Relaxed structures: Sc2MnC2

In Sc2MnC2, every Mn atom was replaced by Ti, Fe or Cu. Each began in the structure of Sc2MnC2, and the atoms and the lattice relaxed within its symmetry.

Sc2MnC2 (C2/m), relaxed in PBEsol (VASP):
{"group": "C2/m", "cell": {"a": 10.208, "b": 4.637, "c": 6.161, "beta": 118.85}, "sites": [["C", "4i", 0.0132, 0.5, 0.2807], ["C", "4i", 0.1822, 0, 0.1084], ["Mn", "4i", 0.1342, 0.5, 0.6293], ["Sc", "4i", 0.032, 0, 0.2737], ["Sc", "4i", 0.178, 0.5, 0.114]]}

Sc2TiC2 (C2/m), relaxed in PBEsol (VASP):
{"group": "C2/m", "cell": {"a": 10.236, "b": 4.618, "c": 6.408, "beta": 111.11}, "sites": [["C", "4i", 0.0019, 0.5, 0.2728], ["C", "4i", 0.1763, 0, 0.1042], ["Sc", "4i", 0.009, 0, 0.2421], ["Sc", "4i", 0.168, 0.5, 0.084], ["Ti", "4i", 0.1525, 0.5, 0.6009]]}

Sc2CuC2 (C2/m), relaxed in PBEsol (VASP):
{"group": "C2/m", "cell": {"a": 10.202, "b": 4.642, "c": 6.441, "beta": 119.43}, "sites": [["C", "4i", 0.0298, 0.5, 0.2832], ["C", "4i", 0.1722, 0, 0.0771], ["Cu", "4i", 0.1375, 0.5, 0.62], ["Sc", "4i", 0.0419, 0, 0.2631], ["Sc", "4i", 0.1721, 0.5, 0.078]]}

Sc2TiC2 (C2/m), held on the lattice of Sc2MnC2, relaxed in r2SCAN (VASP):
{"group": "C2/m", "cell": {"a": 10.33, "b": 4.682, "c": 6.231, "beta": 119.09}, "sites": [["C", "4i", 0.007, 0.5, 0.2627], ["C", "4i", 0.1671, 0, 0.0849], ["Sc", "4i", 0.0292, 0, 0.2616], ["Sc", "4i", 0.1753, 0.5, 0.1075], ["Ti", "4i", 0.1463, 0.5, 0.6179]]}

Sc2TiC2 (C2/m), held on the lattice of Sc2MnC2, relaxed in PBEsol (VASP):
{"group": "C2/m", "cell": {"a": 10.206, "b": 4.637, "c": 6.162, "beta": 118.84}, "sites": [["C", "4i", 0.006, 0.5, 0.2619], ["C", "4i", 0.1663, 0, 0.0814], ["Sc", "4i", 0.0298, 0, 0.2643], ["Sc", "4i", 0.1765, 0.5, 0.1082], ["Ti", "4i", 0.148, 0.5, 0.6161]]}
